Relaxed structures: Nb3Mo3CoAg

Biaxial strain was applied to Nb3Mo3CoAg in the (0001) plane. Positive strain is tensile. Indices refer to the conventional cell of the ordered crystal (R3). On the cubic axes of the simpler crystal in which Nb and Mo aren't told apart, (0001) is of the type {111}. The atoms and the rest of the lattice relaxed, so that the only stress is the imposed one.

Nb3Mo3CoAg (R3), -0.75% biaxial strain in the (0001) plane, spin-polarized, relaxed in PBE (VASP):
{"group": "R3", "cell": {"a": 7.096, "c": 8.871}, "sites": [["Ag", "3a", 0, 0, 0.4969], ["Co", "3a", 0, 0, 0.005], ["Mo", "9b", 0.0045, 0.2462, 0.7507], ["Nb", "9b", 0.0819, 0.674, 0.9153]]}

Nb3Mo3CoAg (R3), +0.75% biaxial strain in the (0001) plane, spin-polarized, relaxed in PBE (VASP):
{"group": "R3", "cell": {"a": 7.203, "c": 8.709}, "sites": [["Ag", "3a", 0, 0, 0.5027], ["Co", "3a", 0, 0, 0.995], ["Mo", "9b", 0.0899, 0.4206, 0.9137], ["Nb", "9b", 0.0048, 0.7474, 0.7537]]}

Nb3Mo3CoAg (R3), +1.5% biaxial strain in the (0001) plane, spin-polarized, relaxed in PBE (VASP):
{"group": "R3", "cell": {"a": 7.256, "c": 8.632}, "sites": [["Ag", "3a", 0, 0, 0.5023], ["Co", "3a", 0, 0, 0.9952], ["Mo", "9b", 0.0889, 0.4202, 0.9127], ["Nb", "9b", 0.0037, 0.7467, 0.7548]]}

Nb3Mo3CoAg (R3), +1.5% biaxial strain in the (0001) plane, other dimensions held, spin-polarized, relaxed in PBE (VASP):
{"group": "R3", "cell": {"a": 7.256, "c": 8.79}, "sites": [["Ag", "3a", 0, 0, 0.5029], ["Co", "3a", 0, 0, 0.9948], ["Mo", "9b", 0.0905, 0.4208, 0.9138], ["Nb", "9b", 0.0051, 0.7472, 0.7537]]}
